Relaxed structures: AuAg14Zn

One point defect at a time was put into AuAg14Zn: Ag vacancy (site 3 of 7); Ag vacancy (site 5 of 7); Au-on-Ag antisite (site 6 of 7). The perfect cell has 32 atoms. Its lattice was held, and the atoms relaxed.

AuAg14Zn (Amm2), relaxed in r2SCAN:
{"group": "Amm2", "cell": {"a": 9.501, "b": 5.742, "c": 10.032}, "sites": [["Ag", "2a", 0, 0, 0], ["Ag", "2a", 0, 0, 0.5008], ["Ag", "4c", 0.2478, 0, 0.3351], ["Ag", "4c", 0.2515, 0, 0.8337], ["Ag", "4d", 0, 0.2491, 0.7495], ["Ag", "4e", 0.5, 0.2498, 0.4181], ["Ag", "8f", 0.2529, 0.248, 0.5853], ["Au", "2b", 0.5, 0, 0.169], ["Zn", "2b", 0.5, 0, 0.6695]]}

AuAg14Zn (Amm2), relaxed in PBEsol:
{"group": "Amm2", "cell": {"a": 9.383, "b": 5.685, "c": 9.906}, "sites": [["Ag", "2a", 0, 0, 0.0004], ["Ag", "2a", 0, 0, 0.5011], ["Ag", "4c", 0.2479, 0, 0.335], ["Ag", "4c", 0.2516, 0, 0.8339], ["Ag", "4d", 0, 0.249, 0.75], ["Ag", "4e", 0.5, 0.2498, 0.4177], ["Ag", "8f", 0.2526, 0.2482, 0.5853], ["Au", "2b", 0.5, 0, 0.1686], ["Zn", "2b", 0.5, 0, 0.6689]]}

A neutral Ag vacancy (site 3 of 7) in AuAg14Zn (Amm2), 32-atom cell, relaxed in r2SCAN:
31
Lattice="0 -5.7418 0 9.5009 0 0 0 0 10.0322" pbc="T T T"
Ag 4.746 -4.305 0.813
Ag 4.746 -1.437 0.813
Ag 2.359 -2.871 1.648
Ag 7.148 -2.871 1.658
Ag 2.389 0 1.668
Ag 7.105 0 1.674
Ag 0.003 -4.312 2.52
Ag 0.003 -1.43 2.52
Au 4.735 -2.871 3.328
Zn 4.726 0 3.341
Ag 2.393 -4.329 4.198
Ag 7.089 -4.318 4.169
Ag 2.393 -1.412 4.198
Ag 7.089 -1.424 4.169
Ag 9.498 -2.871 5.026
Ag 0.025 0 5.024
Ag 4.714 -4.318 5.854
Ag 4.714 -1.423 5.854
Ag 2.384 -2.871 6.675
Ag 7.106 -2.871 6.69
Ag 7.156 0 6.678
Ag 0.038 -4.312 7.514
Ag 0.038 -1.43 7.514
Zn 4.731 -2.871 8.303
Au 4.746 0 8.322
Ag 2.416 -4.311 9.126
Ag 2.416 -1.431 9.126
Ag 7.106 -4.292 9.18
Ag 7.106 -1.45 9.18
Ag 0.024 -2.871 10.015
Ag 0.01 0 10.021

A neutral Ag vacancy (site 3 of 7) in AuAg14Zn (Amm2), 32-atom cell, relaxed in PBEsol:
31
Lattice="0 -5.6853 0 9.3825 0 0 0 0 9.906" pbc="T T T"
Ag 4.688 -4.263 0.806
Ag 4.688 -1.422 0.806
Ag 2.331 -2.843 1.629
Ag 7.057 -2.843 1.638
Ag 2.36 0 1.645
Ag 7.018 0 1.65
Ag 0.003 -4.27 2.484
Ag 0.003 -1.415 2.484
Au 4.677 -2.843 3.291
Zn 4.669 0 3.3
Ag 2.362 -4.285 4.145
Ag 7.004 -4.275 4.117
Ag 2.362 -1.4 4.145
Ag 7.004 -1.411 4.117
Ag 9.377 -2.843 4.957
Ag 0.023 0 4.956
Ag 4.657 -4.276 5.782
Ag 4.657 -1.409 5.782
Ag 2.355 -2.843 6.591
Ag 7.018 -2.843 6.604
Ag 7.063 0 6.594
Ag 0.037 -4.269 7.416
Ag 0.037 -1.416 7.416
Zn 4.674 -2.843 8.208
Au 4.687 0 8.222
Ag 2.382 -4.27 9.014
Ag 2.382 -1.416 9.014
Ag 7.02 -4.252 9.064
Ag 7.02 -1.433 9.064
Ag 0.023 -2.843 9.885
Ag 0.009 0 9.893

A neutral Ag vacancy (site 5 of 7) in AuAg14Zn (Amm2), 32-atom cell, relaxed in r2SCAN:
31
Lattice="0 -5.7418 0 9.5009 0 0 0 0 10.0322" pbc="T T T"
Ag 0 -5.72 0.034
Ag 0 -2.871 0.02
Ag 4.75 -4.317 0.837
Ag 4.75 -1.448 0.819
Ag 2.36 -5.738 1.679
Ag 7.141 -5.738 1.679
Ag 2.314 -2.889 1.674
Ag 7.187 -2.889 1.674
Ag 0 -1.41 2.505
Au 4.75 -2.878 3.317
Zn 4.75 -0.009 3.313
Ag 2.382 -4.319 4.15
Ag 7.119 -4.319 4.15
Ag 2.395 -1.426 4.151
Ag 7.106 -1.426 4.151
Ag 0 -5.722 4.958
Ag 0 -2.878 4.966
Ag 4.75 -4.306 5.839
Ag 4.75 -1.433 5.828
Ag 2.349 -5.74 6.666
Ag 7.152 -5.74 6.666
Ag 2.384 -2.87 6.681
Ag 7.117 -2.87 6.681
Ag 0 -4.296 7.525
Ag 0 -1.435 7.525
Zn 4.75 -2.87 8.329
Au 4.75 -0.002 8.336
Ag 2.398 -4.294 9.191
Ag 7.103 -4.294 9.191
Ag 2.393 -1.446 9.186
Ag 7.108 -1.446 9.186

A neutral Ag vacancy (site 5 of 7) in AuAg14Zn (Amm2), 32-atom cell, relaxed in PBEsol:
31
Lattice="0 -5.6853 0 9.3825 0 0 0 0 9.906" pbc="T T T"
Ag 0 -5.665 0.029
Ag 0 -2.843 0.015
Ag 4.691 -4.273 0.827
Ag 4.691 -1.433 0.813
Ag 2.333 -5.681 1.656
Ag 7.05 -5.681 1.656
Ag 2.288 -2.86 1.652
Ag 7.094 -2.86 1.652
Ag 0 -1.396 2.471
Au 4.691 -2.852 3.279
Zn 4.691 -0.004 3.276
Ag 2.349 -4.275 4.098
Ag 7.034 -4.275 4.098
Ag 2.367 -1.413 4.1
Ag 7.016 -1.413 4.1
Ag 0 -5.666 4.895
Ag 0 -2.848 4.904
Ag 4.691 -4.265 5.767
Ag 4.691 -1.42 5.759
Ag 2.322 -5.684 6.582
Ag 7.061 -5.684 6.582
Ag 2.355 -2.842 6.595
Ag 7.027 -2.842 6.595
Ag 0 -4.254 7.428
Ag 0 -1.422 7.427
Zn 4.691 -2.845 8.23
Au 4.691 -0.004 8.234
Ag 2.368 -4.253 9.074
Ag 7.015 -4.253 9.074
Ag 2.361 -1.431 9.071
Ag 7.021 -1.431 9.071

A neutral Au-on-Ag antisite (site 6 of 7) in AuAg14Zn (Amm2), 32-atom cell, relaxed in r2SCAN:
32
Lattice="0 -5.7418 0 9.5009 0 0 0 0 10.0322" pbc="T T T"
Ag 0 -0.005 0
Ag 4.75 -4.303 0.823
Ag 4.75 -1.435 0.821
Ag 2.393 -5.741 1.67
Ag 7.108 -5.741 1.67
Ag 2.353 -2.872 1.654
Ag 7.148 -2.872 1.654
Ag 0 -4.311 2.514
Ag 0 -1.43 2.507
Zn 4.75 -5.704 3.349
Au 4.75 -2.843 3.313
Ag 2.397 -4.31 4.158
Ag 7.104 -4.31 4.158
Ag 2.392 -1.418 4.156
Ag 7.109 -1.418 4.156
Ag 0 -5.738 5.008
Ag 0 -2.868 5.015
Au 4.75 -4.304 5.839
Ag 4.75 -1.43 5.835
Ag 2.383 -2.87 6.683
Ag 7.118 -2.87 6.683
Ag 2.351 -0.001 6.672
Ag 7.149 -0.001 6.672
Ag 0 -4.302 7.53
Ag 0 -1.44 7.525
Zn 4.75 -2.916 8.304
Au 4.75 -0.02 8.349
Ag 2.398 -4.303 9.183
Ag 7.103 -4.303 9.183
Ag 2.403 -1.457 9.175
Ag 7.098 -1.457 9.175
Ag 0 -2.875 10.024

A neutral Au-on-Ag antisite (site 6 of 7) in AuAg14Zn (Amm2), 32-atom cell, relaxed in PBEsol:
32
Lattice="0 -5.6853 0 9.3825 0 0 0 0 9.906" pbc="T T T"
Ag 4.691 -4.262 0.815
Ag 4.691 -1.422 0.813
Ag 2.326 -2.844 1.634
Ag 7.057 -2.844 1.634
Ag 2.363 0 1.647
Ag 7.02 0 1.647
Ag 0 -4.27 2.479
Ag 0 -1.416 2.474
Zn 4.691 -5.663 3.3
Au 4.691 -2.824 3.277
Ag 2.366 -4.269 4.106
Ag 7.017 -4.269 4.106
Ag 2.362 -1.408 4.104
Ag 7.021 -1.408 4.104
Ag 0 -5.684 4.942
Ag 0 -2.841 4.949
Au 4.691 -4.262 5.769
Ag 4.691 -1.415 5.765
Ag 2.355 -2.841 6.598
Ag 7.028 -2.841 6.598
Ag 2.323 -0.001 6.588
Ag 7.059 -0.001 6.588
Ag 0 -4.26 7.432
Ag 0 -1.427 7.428
Zn 4.691 -2.869 8.215
Au 4.691 -0.012 8.244
Ag 2.367 -4.259 9.066
Ag 7.016 -4.259 9.066
Ag 2.37 -1.438 9.061
Ag 7.012 -1.438 9.061
Ag 0 -2.846 9.895
Ag 0 -0.003 9.903
